Relaxed structures: PtS2

In PtS2, one Pt atom in 9 was replaced by Ni, Cd or Pb. All runs used one cell of 27 atoms, in which the atoms and the lattice relaxed.

Ni substituting for Pt in PtS2 (P-3m1), 1 in 9, relaxed in r2SCAN+rVV10:
{"group": "R-3m", "cell": {"a": 10.586, "c": 15.417}, "sites": [["Ni", "3a", 0, 0, 0], ["Pt", "6c", 0, 0, 0.3342], ["Pt", "18f", 0, 0.3311, 0], ["S", "18h", 0.1065, 0.2129, 0.0777], ["S", "18h", 0.1094, 0.5547, 0.0803], ["S", "18h", 0.111, 0.5555, 0.413]]}

Ni substituting for Pt in PtS2 (P-3m1), 1 in 9, relaxed in rVV10:
{"group": "R-3m", "cell": {"a": 10.809, "c": 15.088}, "sites": [["Ni", "3a", 0, 0, 0], ["Pt", "6c", 0, 0, 0.334], ["Pt", "18f", 0, 0.3312, 0], ["S", "18h", 0.1067, 0.2135, 0.0805], ["S", "18h", 0.1096, 0.5548, 0.0831], ["S", "18h", 0.1108, 0.5554, 0.4159]]}

Cd substituting for Pt in PtS2 (P-3m1), 1 in 9, relaxed in r2SCAN+rVV10:
{"group": "R-3m", "cell": {"a": 10.793, "c": 14.547}, "sites": [["Cd", "3a", 0, 0, 0], ["Pt", "6c", 0, 0, 0.3324], ["Pt", "18f", 0, 0.3349, 0], ["S", "18h", 0.0908, 0.5454, 0.755], ["S", "18h", 0.1096, 0.2192, 0.4159], ["S", "18h", 0.1108, 0.5554, 0.4167]]}

Cd substituting for Pt in PtS2 (P-3m1), 1 in 9, relaxed in rVV10:
{"group": "R-3m", "cell": {"a": 10.993, "c": 14.678}, "sites": [["Cd", "3a", 0, 0, 0], ["Pt", "6c", 0, 0, 0.3323], ["Pt", "18f", 0, 0.3347, 0], ["S", "18h", 0.0909, 0.5454, 0.7555], ["S", "18h", 0.1097, 0.2194, 0.4165], ["S", "18h", 0.1108, 0.5554, 0.4177]]}

Pb substituting for Pt in PtS2 (P-3m1), 1 in 9, relaxed in r2SCAN+rVV10:
{"group": "R-3m", "cell": {"a": 10.724, "c": 15.93}, "sites": [["Pb", "3a", 0, 0, 0], ["Pt", "6c", 0, 0, 0.3308], ["Pt", "18f", 0, 0.3359, 0], ["S", "18h", 0.0876, 0.5438, 0.7496], ["S", "18h", 0.1095, 0.219, 0.4092], ["S", "18h", 0.1108, 0.5554, 0.4115]]}

Pb substituting for Pt in PtS2 (P-3m1), 1 in 9, relaxed in rVV10:
{"group": "R-3m", "cell": {"a": 10.963, "c": 15.474}, "sites": [["Pb", "3a", 0, 0, 0], ["Pt", "6c", 0, 0, 0.3298], ["Pt", "18f", 0, 0.3359, 0], ["S", "18h", 0.0871, 0.5435, 0.7529], ["S", "18h", 0.1091, 0.2182, 0.4119], ["S", "18h", 0.1106, 0.5553, 0.4153]]}
